Relaxed structures: FePt5

Films of FePt5 were cut with (110) or (101) faces. Each has the bulk's composition, and bare surfaces. Indices refer to the conventional cell of the ordered crystal (P4/mmm). On the cubic axes of the simpler crystal in which Fe and Pt aren't told apart, (110) is of the type {100} and (101) is of the type {331}. The in-plane lattice was held at the bulk's, and all atoms relaxed.

The (101) surface of FePt5 (P4/mmm), 8.0 Å film, spin-polarized, relaxed in PBEsol:
18
Lattice="11.9347 0 0 0 2.7361 0 0 0 20.1762" pbc="T T F"
Pt 7.5 0 6.677
Pt 1.371 1.368 6.689
Pt 5.323 1.368 7.321
Fe 11.313 0 7.578
Pt 3.176 0 8.198
Pt 9.267 1.368 8.255
Pt 6.912 0 9.263
Pt 0.793 1.368 9.265
Fe 10.68 0 10.088
Pt 4.713 1.368 10.088
Pt 2.514 0 10.914
Pt 8.633 1.368 10.911
Pt 0.158 1.368 11.921
Pt 6.249 0 11.979
Fe 10.047 0 12.598
Pt 4.102 1.368 12.855
Pt 1.926 0 13.499
Pt 8.055 1.368 13.487
